Computed properties of Sc3IrCuNiAl3 (P-62m)

This crystal was modelled from Y3IrNi2Al3 (P-62m) by replacing 50% of the Ni by Cu in an ordered pattern, then rearranging the Cu and Ni atoms into a pattern of space group P-62m, then replacing Y by Sc.

How was it computed?
The geometry is from r2SCAN (VASP, 500 eV cutoff) under symmetry constraints. Values from PBEsol (VASP), the machine-learned potential PET-OMat-S and SOGGA (VASP) follow a separate relaxation.

Computing times, on virtual CPUs of a shared Intel Xeon server
Method | k-points | One run
r2SCAN (VASP) | 5×5×4 | 2.5 min on 16 CPUs
PBEsol (VASP) | 5×5×4 | 95 s on 6 CPUs
SOGGA (VASP) | 5×5×4 | 2 min on 4 CPUs
PET-OMat-S | n/a | under 1 s on 1 CPU
One run is the wall time to compute the 18-atom cell from scratch, at fixed geometry with those k-points, plus any analysis of its bands, orbitals and charges, which differs between methods.

The properties listed below are for a state with no moment on Ni. SOGGA is a GGA for solids, which keeps the gradient expansion to second order. The density of states is a broadened average over interpolated bands, and can be 20% or more from the value at the Fermi level itself.

Where are the atoms?
data_Sc3IrCuNiAl3
_symmetry_space_group_name_H-M 'P-62m'
_symmetry_Int_Tables_number 189
_cell_length_a 6.54
_cell_length_b 6.54
_cell_length_c 8.144
_cell_angle_alpha 90
_cell_angle_beta 90
_cell_angle_gamma 120
loop_
_atom_site_label
_atom_site_fract_x
_atom_site_fract_y
_atom_site_fract_z
Al1 0 0.7558 0
Al2 0 0.7572 0.5
Cu1 0.3333 0.6667 0
Ni1 0.3333 0.6667 0.5
Sc1 0 0.4175 0.2624
Ir1 0 0 0.2492

What does the calculation predict?
Formation energy (eV/atom): r2SCAN gives −0.703, PBEsol gives −0.651, PET-OMat-S gives −0.665, SOGGA gives −0.617
Volume per atom (Å³): r2SCAN gives 16.76, PBEsol gives 16.49, PET-OMat-S gives 16.94, SOGGA gives 16.41
Bulk modulus (GPa): PET-OMat-S gives 105
Density of states within 0.4 eV of E_F (states/eV per atom): r2SCAN gives 0.76, PBEsol gives 0.83, SOGGA gives 0.82

It has no band gap in r2SCAN.

What is known of its stability?
At 0 K, PET-OMat-S finds no imaginary vibration in a supercell of 72 atoms.